Relaxed structures: AuPbO2

In AuPbO2, every Au atom was replaced by Al, Ga, Sb or Bi. Each began in the structure of AuPbO2, and the atoms and the lattice relaxed within its symmetry.

AuPbO2 (P63/mmc), unstable to distortion according to a learned potential, relaxed in PBE (VASP):
{"group": "P6_3/mmc", "cell": {"a": 3.765, "c": 12.419}, "sites": [["Au", "2c", "1/3", "2/3", 0.25], ["O", "4f", "1/3", "2/3", 0.09], ["Pb", "2a", 0, 0, 0]]}

BiPbO2 (P63/mmc), held on the lattice of AuPbO2, relaxed in PBE (VASP):
{"group": "P6_3/mmc", "cell": {"a": 3.765, "c": 12.419}, "sites": [["Bi", "2c", "1/3", "2/3", 0.25], ["O", "4f", "1/3", "2/3", 0.0721], ["Pb", "2a", 0, 0, 0]]}
